SrCaS2O8 (P-3m1)

The starting structure is a calculated one from the Alexandria database (agm004877776).

Method
The geometry is from HSE06 (our DFT code, 420 eV cutoff) under symmetry constraints. Values from r2SCAN (our DFT code), the machine-learned potential MACE-MPA-0 and r2SCAN+rVV10 (our DFT code) follow a separate relaxation.

Computing times, on virtual CPUs of a shared Intel Xeon server
Method | k-points | One run
HSE06 (our DFT code) | 5×5×3 | 2.8 min on 2 CPUs
r2SCAN (our DFT code) | 5×5×3 | 1.9 min on 1 CPU
r2SCAN+rVV10 (our DFT code) | 5×5×3 | 2.3 min on 1 CPU
LMBJ (VASP) | 5×5×3 | not given
RS-DDH (VASP) | 3×3×2 | not given
HSE06+BSE (VASP) | 5×5×3 | not given
MACE-MPA-0 | n/a | under 1 s on 1 CPU
One run is the wall time to compute the 12-atom cell from scratch, at fixed geometry with those k-points, plus any analysis of its bands, orbitals and charges, which differs between methods. One run of RS-DDH (VASP) leaves out the run for its permittivity. The time of a method with +BSE in its name includes its semilocal bands and screening, but not the run whose gap it borrows.

The formation energy's elemental references include the S8 molecule.

Properties
Property | Method and value
Band gap (eV) | HSE06 gives 7.14, r2SCAN gives 5.95, r2SCAN+rVV10 gives 5.83
Formation energy (eV/atom) | HSE06 gives −2.276, r2SCAN gives −2.368, MACE-MPA-0 gives −2.351, r2SCAN+rVV10 gives −2.423
Volume per atom (Å³) | HSE06 gives 14.98, r2SCAN gives 14.82, MACE-MPA-0 gives 15.54, r2SCAN+rVV10 gives 14.60
Bulk modulus (GPa) | MACE-MPA-0 gives 49
Harmonic-mean electron mass (m_e) | r2SCAN gives 0.696, r2SCAN+rVV10 gives 0.688
Harmonic-mean hole mass (m_e) | r2SCAN+rVV10 gives 2.74

In HSE06 the gap is direct. LMBJ in the program VASP disagrees on the harmonic-mean electron mass, giving 1.021 m_e. The hybrid RS-DDH in the program VASP disagrees on the band gap, giving 9.42 eV. Excitons were added by the Bethe-Salpeter equation (HSE06+BSE, in VASP), on PBEsol bands moved rigidly to the gap of HSE06. In tests, such excitons' binding energies lay up to 35% above those of published calculations. The ions are held still. In a polar crystal their screening weakens the real binding, at times severalfold if it is well under 1 eV. The equation's k-mesh and limited bands can put its refractive index 5% off, or 10% near the absorption edge. HSE06's gap is often 1 to 3 eV too narrow in a wide-gap crystal, and about 1 eV in a thin film, which puts the excitons too low by as much, and an index up to 15% too high. In HSE06+BSE, the lowest direct exciton's binding energy is 1.15 eV and the mean refractive index at 589 nm is 1.65. The binding energy counts from the smallest direct gap, and that exciton is dark or weak.

Stability
At 0 K, HSE06 finds it unstable, with imaginary vibration at the zone centre (down to 56i cm⁻¹).

Structure
Trigonal, P-3m1 (No. 164), with a = 5.287 Å, c = 7.426 Å
O 2d (1/3, 2/3, 0.019), 6i (0.1815, 0.3629, 0.282)
S 2d (1/3, 2/3, 0.216)
Ca 1b (0, 0, 1/2)
Sr 1a (0, 0, 0)

Sr has 6 O at 2.68 Å; Ca has 6 O at 2.32 Å; S has 4 O at 1.46 to 1.48 Å.